Relaxed structures: SnGe7Si4

In SnGe7Si4, every Si atom was replaced by C or Pb. Each began in the structure of SnGe7Si4, and the atoms and the lattice relaxed within its symmetry.

SnGe7C4 (Cm), relaxed in PBE (GPAW):
{"group": "Cm", "cell": {"a": 13.439, "b": 3.56, "c": 8.576, "beta": 106.01}, "sites": [["C", "2a", 0.2099, 0, 0.4601], ["C", "2a", 0.26, 0.5, 0.8951], ["C", "2a", 0.3383, 0.5, 0.7896], ["C", "2a", 0.4182, 0.5, 0.439], ["Ge", "2a", 0.0311, 0.5, 0.1594], ["Ge", "2a", 0.0796, 0, 0.5544], ["Ge", "2a", 0.1111, 0.5, 0.7507], ["Ge", "2a", 0.1493, 0, 0.2157], ["Ge", "2a", 0.2639, 0, 0.038], ["Ge", "2a", 0.2929, 0.5, 0.5414], ["Ge", "2a", 0.4031, 0, 0.3056], ["Sn", "2a", 0.4425, 0, 0.8511]]}

SnGe7Pb4 (Cm), relaxed in PBE (GPAW):
{"group": "Cm", "cell": {"a": 16.313, "b": 4.411, "c": 10.679, "beta": 105.77}, "sites": [["Ge", "2a", 0.0378, 0.5, 0.1349], ["Ge", "2a", 0.0793, 0, 0.6066], ["Ge", "2a", 0.088, 0.5, 0.7331], ["Ge", "2a", 0.1262, 0, 0.1986], ["Ge", "2a", 0.2545, 0, 0.098], ["Ge", "2a", 0.3002, 0.5, 0.5233], ["Ge", "2a", 0.4106, 0, 0.2392], ["Pb", "2a", 0.1979, 0, 0.4642], ["Pb", "2a", 0.2347, 0.5, 0.937], ["Pb", "2a", 0.3636, 0.5, 0.7881], ["Pb", "2a", 0.4304, 0.5, 0.4021], ["Sn", "2a", 0.4768, 0, 0.8751]]}
